ZrTaSi4 (Pmma)

This crystal was derived from TiTaSi4 (Pmma; itself made from TiSi2 by substitution) by replacing Ti by Zr.

Method
Structure relaxed by LDA in the program VASP. Relaxed separately: the machine-learned potential SevenNet-0.

Computing times, on virtual CPUs of a shared server
Method | k-points | One run
LDA (VASP) | 9×9×2 | 3.9 min on 2 CPUs
r2SCAN (VASP) | 9×9×2 | 9.1 min on 4 CPUs
SevenNet-0 | n/a | under 1 s on 1 CPU
One run is the wall time to compute the 12-atom cell from scratch, at fixed geometry with those k-points, plus any analysis of its bands, orbitals and charges, which differs between methods.

The density of states is a broadened average over interpolated bands, and can be 20% or more from the value at the Fermi level itself.

Structure
The crystal is orthorhombic (Pmma). Its primitive cell in POSCAR format:
ZrTaSi4
1.0
3.6191 0 0
0 3.5822 0
0 0 14.1387
Si Zr Ta
8 2 2
Direct
0.25 0.5 0.9425
0.75 0.5 0.0575
0.25 0.5 0.242
0.75 0.5 0.758
0.25 0 0.4456
0.75 0 0.5544
0.25 0 0.7585
0.75 0 0.2415
0.25 0.5 0.6107
0.75 0.5 0.3893
0.25 0 0.1009
0.75 0 0.8991

Properties
Property | Method and value
Formation energy (eV/atom) | LDA gives −0.542, SevenNet-0 gives −0.537
Volume per atom (Å³) | LDA gives 15.28, SevenNet-0 gives 15.94
Bulk modulus (GPa) | SevenNet-0 gives 155
Density of states within 0.4 eV of E_F (states/eV per atom) | LDA gives 0.39

It has no band gap in LDA, and the states at the Fermi level are mainly Ta d, Zr d and Si p.

Stability
At 0 K, SevenNet-0 finds no imaginary vibration in a supercell of 48 atoms.